Relaxed structures: Ge5SSeTe3

A uniaxial stress strained Ge5SSeTe3 along [010]. Positive strain is tensile. Indices refer to the conventional cell of the ordered crystal (Cm). The atoms and the rest of the lattice relaxed, so that the only stress is the imposed one.

Ge5SSeTe3 (Cm), +1% uniaxial strain along [010], relaxed in PBE (GPAW):
{"group": "Cm", "cell": {"a": 7.507, "b": 4.141, "c": 16.705, "beta": 96.9}, "sites": [["Ge", "2a", 0.0098, 0, 0.0025], ["Ge", "2a", 0.1131, 0.5, 0.7891], ["Ge", "2a", 0.2132, 0, 0.6157], ["Ge", "2a", 0.3069, 0.5, 0.4033], ["Ge", "2a", 0.4071, 0, 0.1907], ["S", "2a", 0.3475, 0.5, 0.6962], ["Se", "2a", 0.156, 0.5, 0.0917], ["Te", "2a", 0.065, 0, 0.2931], ["Te", "2a", 0.2662, 0, 0.892], ["Te", "2a", 0.4682, 0, 0.5048]]}

Ge5SSeTe3 (Cm), +1% uniaxial strain along [010], relaxed in LDA (CP2K):
{"group": "Cm", "cell": {"a": 7.221, "b": 4.065, "c": 16.345, "beta": 97.5}, "sites": [["Ge", "2a", 0.0061, 0, 0.0019], ["Ge", "2a", 0.1081, 0.5, 0.7871], ["Ge", "2a", 0.2114, 0, 0.6169], ["Ge", "2a", 0.3037, 0.5, 0.403], ["Ge", "2a", 0.4025, 0, 0.1888], ["S", "2a", 0.3545, 0.5, 0.6979], ["Se", "2a", 0.1601, 0.5, 0.0921], ["Te", "2a", 0.0672, 0, 0.293], ["Te", "2a", 0.2676, 0, 0.8917], ["Te", "2a", 0.4718, 0, 0.5066]]}

Ge5SSeTe3 (Cm), +2% uniaxial strain along [010], relaxed in PBE (GPAW):
{"group": "Cm", "cell": {"a": 7.493, "b": 4.183, "c": 16.648, "beta": 97.24}, "sites": [["Ge", "2a", 0.0098, 0, 0.0024], ["Ge", "2a", 0.1136, 0.5, 0.7888], ["Ge", "2a", 0.213, 0, 0.6157], ["Ge", "2a", 0.3065, 0.5, 0.403], ["Ge", "2a", 0.4074, 0, 0.1904], ["S", "2a", 0.3475, 0.5, 0.6964], ["Se", "2a", 0.1561, 0.5, 0.0919], ["Te", "2a", 0.065, 0, 0.2932], ["Te", "2a", 0.2662, 0, 0.8922], ["Te", "2a", 0.4679, 0, 0.505]]}

Ge5SSeTe3 (Cm), +2% uniaxial strain along [010], relaxed in LDA (CP2K):
{"group": "Cm", "cell": {"a": 7.21, "b": 4.106, "c": 16.287, "beta": 97.79}, "sites": [["Ge", "2a", 0.0061, 0, 0.0018], ["Ge", "2a", 0.1087, 0.5, 0.7868], ["Ge", "2a", 0.211, 0, 0.6169], ["Ge", "2a", 0.3034, 0.5, 0.4027], ["Ge", "2a", 0.4027, 0, 0.1884], ["S", "2a", 0.3546, 0.5, 0.6981], ["Se", "2a", 0.1602, 0.5, 0.0923], ["Te", "2a", 0.0672, 0, 0.2932], ["Te", "2a", 0.2676, 0, 0.8919], ["Te", "2a", 0.4715, 0, 0.5069]]}

Ge5SSeTe3 (Cm), +3% uniaxial strain along [010], relaxed in PBE (GPAW):
{"group": "Cm", "cell": {"a": 7.48, "b": 4.224, "c": 16.591, "beta": 97.55}, "sites": [["Ge", "2a", 0.0098, 0, 0.0022], ["Ge", "2a", 0.1142, 0.5, 0.7886], ["Ge", "2a", 0.2126, 0, 0.6157], ["Ge", "2a", 0.3062, 0.5, 0.4028], ["Ge", "2a", 0.4078, 0, 0.1902], ["S", "2a", 0.3475, 0.5, 0.6966], ["Se", "2a", 0.1561, 0.5, 0.0921], ["Te", "2a", 0.065, 0, 0.2934], ["Te", "2a", 0.2662, 0, 0.8923], ["Te", "2a", 0.4675, 0, 0.5052]]}

Ge5SSeTe3 (Cm), +3% uniaxial strain along [010], relaxed in r2SCAN (VASP):
{"group": "Cm", "cell": {"a": 7.634, "b": 4.192, "c": 16.393, "beta": 96.75}, "sites": [["Ge", "2a", 0.0133, 0, 0.0025], ["Ge", "2a", 0.1185, 0.5, 0.7893], ["Ge", "2a", 0.2147, 0, 0.616], ["Ge", "2a", 0.3111, 0.5, 0.4034], ["Ge", "2a", 0.4133, 0, 0.1907], ["S", "2a", 0.3408, 0.5, 0.6957], ["Se", "2a", 0.1509, 0.5, 0.0912], ["Te", "2a", 0.0627, 0, 0.293], ["Te", "2a", 0.2638, 0, 0.892], ["Te", "2a", 0.4639, 0, 0.5051]]}

Ge5SSeTe3 (Cm), +3% uniaxial strain along [010], relaxed in LDA (CP2K):
{"group": "Cm", "cell": {"a": 7.197, "b": 4.146, "c": 16.238, "beta": 98.09}, "sites": [["Ge", "2a", 0.0061, 0, 0.0016], ["Ge", "2a", 0.1092, 0.5, 0.7865], ["Ge", "2a", 0.2107, 0, 0.6169], ["Ge", "2a", 0.3031, 0.5, 0.4025], ["Ge", "2a", 0.4029, 0, 0.1881], ["S", "2a", 0.3546, 0.5, 0.6984], ["Se", "2a", 0.1603, 0.5, 0.0924], ["Te", "2a", 0.0672, 0, 0.2933], ["Te", "2a", 0.2676, 0, 0.8921], ["Te", "2a", 0.4713, 0, 0.5071]]}

Ge5SSeTe3 (Cm), +3% uniaxial strain along [010], other dimensions held, relaxed in PBE (GPAW):
{"group": "Cm", "cell": {"a": 7.523, "b": 4.224, "c": 16.766, "beta": 96.54}, "sites": [["Ge", "2a", 0.0113, 0, 0.0033], ["Ge", "2a", 0.1163, 0.5, 0.7901], ["Ge", "2a", 0.2121, 0, 0.616], ["Ge", "2a", 0.3073, 0.5, 0.4037], ["Ge", "2a", 0.4101, 0, 0.1916], ["S", "2a", 0.3447, 0.5, 0.695], ["Se", "2a", 0.1551, 0.5, 0.091], ["Te", "2a", 0.0646, 0, 0.2926], ["Te", "2a", 0.2662, 0, 0.8917], ["Te", "2a", 0.4654, 0, 0.5039]]}

Ge5SSeTe3 (Cm), +3% uniaxial strain along [010], other dimensions held, relaxed in LDA (CP2K):
{"group": "Cm", "cell": {"a": 7.236, "b": 4.146, "c": 16.393, "beta": 97.16}, "sites": [["Ge", "2a", 0.0074, 0, 0.0026], ["Ge", "2a", 0.1109, 0.5, 0.7879], ["Ge", "2a", 0.2106, 0, 0.6173], ["Ge", "2a", 0.3041, 0.5, 0.4033], ["Ge", "2a", 0.4049, 0, 0.1894], ["S", "2a", 0.3523, 0.5, 0.697], ["Se", "2a", 0.1593, 0.5, 0.0915], ["Te", "2a", 0.0666, 0, 0.2926], ["Te", "2a", 0.2673, 0, 0.8914], ["Te", "2a", 0.4695, 0, 0.5059]]}
